Ni4AuGa3 (P4/mmm)

The starting structure is a calculated one from the Alexandria database (agm006070356).

Method
Structure relaxed by r2SCAN in our DFT code. Relaxed separately: PBEsol (our DFT code).

Computing times, on virtual CPUs of a shared AMD EPYC server
Method | k-points | One run
r2SCAN (our DFT code) | 9×9×6 | 49 s on 1 CPU
r2SCAN (VASP) | 9×9×6 | not given
PBEsol (our DFT code) | 9×9×6 | 29 s on 1 CPU
OFR2 (VASP) | 9×9×6 | not given
r2SCAN+rVV10 (our DFT code) | 9×9×6 | 28 s on 1 CPU
HSE06 (our DFT code) | 7×7×5 | 46 s on 4 CPUs
HSE12s+SOC (our DFT code) | 7×7×5 | 88 s on 16 CPUs
PBEsol+DMFT (w2dynamics) | 10×10×6 | not given
One run is the wall time to compute the 8-atom cell from scratch, at fixed geometry with those k-points, plus any analysis of its bands, orbitals and charges, which differs between methods. DMFT's k-points and times are for primitive cells, which can have fewer atoms, and one run covers its bands and all the iterations of its loop.

The properties listed below are for a state with no moment on Ni. The resistivity is only the part that phonons cause in a perfect, ordered crystal, by the Boltzmann equation with harmonic phonons and no thermal expansion. In tests, half of 74 compounds measured 1.1 to 2 times r2SCAN's value, or 1.2 to 2.1 times PBEsol's, in part from their defects. A quarter measured more, carbides often several times as much, and a few about a third less than was computed. Spin-orbit coupling is left out, and can matter with Au: in tests with Ta, W, Re, Ir and Pt, leaving it out put the resistivity 4 to 36% low. The mean over directions is the inverse of the mean conductivity, and is near a polycrystal's value.

Structure
The crystal is tetragonal (P4/mmm). Its primitive cell in POSCAR format:
Ni4AuGa3
1.0
3.9372 0 0
0 3.9372 0
0 0 6.4223
Ni Ga Au
4 3 1
Direct
0 0.5 0.2725
0 0.5 0.7275
0.5 0 0.2725
0.5 0 0.7275
0 0 0.5
0.5 0.5 0
0.5 0.5 0.5
0 0 0

Properties
Property | Method and value
Formation energy (eV/atom) | r2SCAN gives −0.278, PBEsol gives −0.336
Volume per atom (Å³) | r2SCAN gives 12.44, PBEsol gives 12.33
Resistivity from phonons at 300 K (mean over directions), in μΩ cm | PBEsol gives 16.7
Bulk modulus (GPa) | PBEsol gives 182

It has no band gap in r2SCAN, and the states at the Fermi level are mainly Ni d. It has none in HSE06 or HSE12s+SOC either. Dynamical mean-field theory (PBEsol+DMFT in w2dynamics; U = 8.5 eV and J = 0.93 eV on Ni d) describes the paramagnet at 600 K. Such results depend on U and J. The paramagnet is a Fermi liquid. It has a mass enhancement of 1.3 and no large unscreened d moment.

Stability
At 0 K, PBEsol finds no imaginary vibration in a supercell of 144 atoms, though the machine-learned potential SevenNet-l3i5 finds a vibration that is very soft or unstable.